Orthorhombic LiTm4MnO8 from first principles

The starting structure is that of LiLa4NiO8 (Cmmm), with La replaced by Tm, and Ni replaced by Mn.

VASP relaxed the atoms and the lattice in PBE+U, with PBE PAW potentials (Li_sv, O, Mn_pv, Tm_3), a 520 eV cutoff, Gaussian smearing of 0.05 eV, U = 3.9 eV on Mn d and 4×3×3 k-points along the computed cell's own vectors. r2SCAN was run once at that geometry, with no U, from the same starting spins. The spins are collinear and spin–orbit coupling is left out, so no moment has an orbital part. An atom's moment is the part within a sphere round it, so the atoms' moments needn't add up to the cell's. In a test, such moments on V to Ni lay typically 0.2 to 0.4 μB from measured ordered moments. In a test, a search of spin orders like the one below ended with antiparallel spins for three in four known antiferromagnets, and with parallel ones for seven in eight ferromagnets.

Computing times, on virtual CPUs of a shared server
Method | k-points | Work | Runs | Total CPU time
PBE+U (VASP) | 4×3×3 | 1 cell of 28 atoms, relaxed | 7 | 3 h
r2SCAN (VASP) | 4×3×3 | 1 cell of 28 atoms, fixed geometry | 1 | 52 min
A total includes any relaxation, mostly from another method's geometry, and further runs for band edges, spin states, other properties or references, whose cells and meshes can differ.

A machine-learned potential finds that the relaxed structure, once disturbed, distorts and gains about 122 meV per atom or more. The 4f electrons of Tm are frozen in the core, as in Tm³⁺, so no computed moment includes theirs. By Hund's rules the free ion has 7 μB, from spin and orbit together, and a crystal's field can lower that. The PBE+U formation energy is against the pure elements, each relaxed by the same method but with no U on Mn. It includes the fitted corrections of Wang et al. (2021) that the Materials Project uses: −0.687 eV for each O and −1.668 eV for each Mn. In a test on known compounds, such values lay typically 0.05 eV per atom from measured enthalpies, and over 0.18 in one case of ten. It doesn't show whether the crystal is stable against other compounds.

The crystal is orthorhombic (Cmmm). Its 28-atom cell in JSON:
{"lattice_angstrom": [[-2.5816, 5.978, 0.0], [-5.1632, 0.0, -5.1555], [-5.1632, 0.0, 5.1555]], "species": ["Li", "Li", "O", "O", "O", "O", "O", "O", "O", "O", "O", "O", "O", "O", "O", "O", "O", "O", "Mn", "Mn", "Tm", "Tm", "Tm", "Tm", "Tm", "Tm", "Tm", "Tm"], "fractional": [[0.0, 0.75, 0.75], [0.0, 0.25, 0.25], [0.3686, 0.6578, 0.1578], [0.6324, 0.8419, 0.8419], [0.3676, 0.6581, 0.6581], [0.6314, 0.3422, 0.8422], [0.0, 0.502, 0.7508], [0.0, 0.498, 0.2492], [0.0, 0.7492, 0.998], [0.0, 0.2508, 0.002], [0.3686, 0.1578, 0.6578], [0.6324, 0.3419, 0.3419], [0.3676, 0.1581, 0.1581], [0.6314, 0.8422, 0.3422], [0.0, 0.002, 0.2508], [0.0, 0.998, 0.7492], [0.0, 0.2492, 0.498], [0.0, 0.7508, 0.502], [0.0, 0.75, 0.25], [0.0, 0.25, 0.75], [0.7296, 0.5676, 0.0676], [0.2704, 0.4324, 0.9324], [0.2758, 0.9311, 0.9311], [0.7242, 0.5689, 0.5689], [0.7296, 0.0676, 0.5676], [0.2704, 0.9324, 0.4324], [0.2758, 0.4311, 0.4311], [0.7242, 0.0689, 0.0689]]}

Spin moments in μB, without the 4f electrons of Tm, in the same order of atoms:
PBE+U: 0.00 0.00 0.06 0.00 0.00 −0.06 0.00 0.00 0.00 0.00 −0.06 0.00 0.00 0.06 0.00 0.00 0.00 0.00 3.66 −3.66 0.02 −0.02 0.00 0.00 −0.02 0.02 0.00 0.00
r2SCAN: 0.00 0.00 0.07 0.00 0.00 −0.07 −0.02 0.02 0.02 −0.02 −0.07 0.00 0.00 0.07 0.02 −0.02 −0.02 0.02 3.54 −3.54 0.03 −0.03 0.00 0.00 −0.03 0.03 0.00 0.00

Net spin moment of the 28-atom cell, without the 4f electrons of Tm: PBE+U gives 0.00 μB, r2SCAN gives 0.00 μB
Formation energy: PBE+U gives −3.308 eV/atom
Volume: PBE+U gives 11.37 Å³ per atom

In PBE+U the state given has antiparallel spins that cancel, and a gap at the computed k-points. Its spins started with sizes of 5 μB on Mn. The cell was doubled to hold this order. The crystal was first relaxed from a start with parallel spins, and two other patterns of signs were then tried at that geometry. The lower lay 9 meV per atom of Mn below the first state, so it was relaxed in its turn and is the one given. The first had parallel spins, with a net moment of 8.00 μB for this cell. So small a difference leaves the true order open. The relaxation kept the symmetry of the atoms and their starting spins. Any distortions of under 0.02 Å were then averaged out.